Relaxed structures: RuPdP

In RuPdP, a fraction x of the Pd atoms was replaced by Ni. Every composition used one cell of 12 atoms with 4 of these sites, and the atoms and the lattice relaxed.

RuPdP (F-43m), relaxed in BEEF-vdW (VASP):
{"group": "F-43m", "cell": {"a": 5.615}, "sites": [["P", "4d", 0.25, 0.25, 0.75], ["Pd", "4b", 0, 0, 0.5], ["Ru", "4a", 0, 0, 0]]}

RuPdP (F-43m), relaxed in vdW-DF-C09 (SIESTA):
{"group": "F-43m", "cell": {"a": 5.562}, "sites": [["P", "4d", 0.25, 0.25, 0.75], ["Pd", "4b", 0, 0, 0.5], ["Ru", "4a", 0, 0, 0]]}

Ru4NiPd3P4 (P-43m), relaxed in PBEsol (our DFT code):
{"group": "P-43m", "cell": {"a": 5.484}, "sites": [["Ni", "1b", 0.5, 0.5, 0.5], ["P", "4e", 0.2561, 0.2561, 0.7439], ["Pd", "3d", 0, 0, 0.5], ["Ru", "1a", 0, 0, 0], ["Ru", "3c", 0, 0.5, 0.5]]}

Ru4NiPd3P4 (P-43m), relaxed in BEEF-vdW (VASP):
{"group": "P-43m", "cell": {"a": 5.565}, "sites": [["Ni", "1b", 0.5, 0.5, 0.5], ["P", "4e", 0.2564, 0.2564, 0.7436], ["Pd", "3d", 0, 0, 0.5], ["Ru", "1a", 0, 0, 0], ["Ru", "3c", 0, 0.5, 0.5]]}

Ru4NiPd3P4 (P-43m), relaxed in HSE06 (our DFT code):
{"group": "P-43m", "cell": {"a": 5.478}, "sites": [["Ni", "1b", 0.5, 0.5, 0.5], ["P", "4e", 0.256, 0.256, 0.744], ["Pd", "3d", 0, 0, 0.5], ["Ru", "1a", 0, 0, 0], ["Ru", "3c", 0, 0.5, 0.5]]}

Ru2NiPdP2 (P-4m2), relaxed in r2SCAN (our DFT code):
{"group": "P-4m2", "cell": {"a": 3.859, "c": 5.461}, "sites": [["Ni", "1d", 0, 0, 0.5], ["P", "2g", 0, 0.5, 0.2619], ["Pd", "1b", 0.5, 0.5, 0], ["Ru", "1a", 0, 0, 0], ["Ru", "1c", 0.5, 0.5, 0.5]]}

Ru2NiPdP2 (P-4m2), relaxed in PBEsol (our DFT code):
{"group": "P-4m2", "cell": {"a": 3.843, "c": 5.437}, "sites": [["Ni", "1d", 0, 0, 0.5], ["P", "2g", 0, 0.5, 0.2612], ["Pd", "1b", 0.5, 0.5, 0], ["Ru", "1a", 0, 0, 0], ["Ru", "1c", 0.5, 0.5, 0.5]]}

Ru2NiPdP2 (P-4m2), relaxed in LDA (VASP):
{"group": "P-4m2", "cell": {"a": 3.825, "c": 5.411}, "sites": [["Ni", "1d", 0, 0, 0.5], ["P", "2g", 0, 0.5, 0.2615], ["Pd", "1b", 0.5, 0.5, 0], ["Ru", "1a", 0, 0, 0], ["Ru", "1c", 0.5, 0.5, 0.5]]}

Ru2NiPdP2 (P-4m2), relaxed in BEEF-vdW (VASP):
{"group": "P-4m2", "cell": {"a": 3.898, "c": 5.515}, "sites": [["Ni", "1d", 0, 0, 0.5], ["P", "2g", 0, 0.5, 0.2617], ["Pd", "1b", 0.5, 0.5, 0], ["Ru", "1a", 0, 0, 0], ["Ru", "1c", 0.5, 0.5, 0.5]]}

Ru2NiPdP2 (P-4m2), relaxed in HSE06 (our DFT code):
{"group": "P-4m2", "cell": {"a": 3.837, "c": 5.43}, "sites": [["Ni", "1d", 0, 0, 0.5], ["P", "2g", 0, 0.5, 0.2612], ["Pd", "1b", 0.5, 0.5, 0], ["Ru", "1a", 0, 0, 0], ["Ru", "1c", 0.5, 0.5, 0.5]]}

Ru2NiPdP2 (P-4m2), relaxed in vdW-DF-C09 (SIESTA):
{"group": "P-4m2", "cell": {"a": 3.864, "c": 5.467}, "sites": [["Ni", "1d", 0, 0, 0.5], ["P", "2g", 0, 0.5, 0.2619], ["Pd", "1b", 0.5, 0.5, 0], ["Ru", "1a", 0, 0, 0], ["Ru", "1c", 0.5, 0.5, 0.5]]}

Ru4Ni3PdP4 (P-43m), relaxed in PBEsol (our DFT code):
{"group": "P-43m", "cell": {"a": 5.384}, "sites": [["Ni", "3c", 0, 0.5, 0.5], ["P", "4e", 0.2551, 0.2551, 0.2551], ["Pd", "1a", 0, 0, 0], ["Ru", "1b", 0.5, 0.5, 0.5], ["Ru", "3d", 0, 0, 0.5]]}

Ru4Ni3PdP4 (P-43m), relaxed in BEEF-vdW (VASP):
{"group": "P-43m", "cell": {"a": 5.458}, "sites": [["Ni", "3c", 0, 0.5, 0.5], ["P", "4e", 0.2553, 0.2553, 0.2553], ["Pd", "1a", 0, 0, 0], ["Ru", "1b", 0.5, 0.5, 0.5], ["Ru", "3d", 0, 0, 0.5]]}

Ru4Ni3PdP4 (P-43m), relaxed in HSE06 (our DFT code):
{"group": "P-43m", "cell": {"a": 5.375}, "sites": [["Ni", "3c", 0, 0.5, 0.5], ["P", "4e", 0.255, 0.255, 0.255], ["Pd", "1a", 0, 0, 0], ["Ru", "1b", 0.5, 0.5, 0.5], ["Ru", "3d", 0, 0, 0.5]]}

RuNiP (F-43m), relaxed in r2SCAN (our DFT code):
{"group": "F-43m", "cell": {"a": 5.346}, "sites": [["Ni", "4b", 0, 0, 0.5], ["P", "4d", 0.25, 0.25, 0.75], ["Ru", "4a", 0, 0, 0]]}

RuNiP (F-43m), relaxed in PBEsol (our DFT code):
{"group": "F-43m", "cell": {"a": 5.328}, "sites": [["Ni", "4b", 0, 0, 0.5], ["P", "4d", 0.25, 0.25, 0.75], ["Ru", "4a", 0, 0, 0]]}

RuNiP (F-43m), relaxed in LDA (VASP):
{"group": "F-43m", "cell": {"a": 5.3}, "sites": [["Ni", "4b", 0, 0, 0.5], ["P", "4d", 0.25, 0.25, 0.75], ["Ru", "4a", 0, 0, 0]]}

RuNiP (F-43m), relaxed in BEEF-vdW (VASP):
{"group": "F-43m", "cell": {"a": 5.399}, "sites": [["Ni", "4b", 0, 0, 0.5], ["P", "4d", 0.25, 0.25, 0.75], ["Ru", "4a", 0, 0, 0]]}

RuNiP (F-43m), relaxed in HSE06 (our DFT code):
{"group": "F-43m", "cell": {"a": 5.318}, "sites": [["Ni", "4b", 0, 0, 0.5], ["P", "4d", 0.25, 0.25, 0.75], ["Ru", "4a", 0, 0, 0]]}
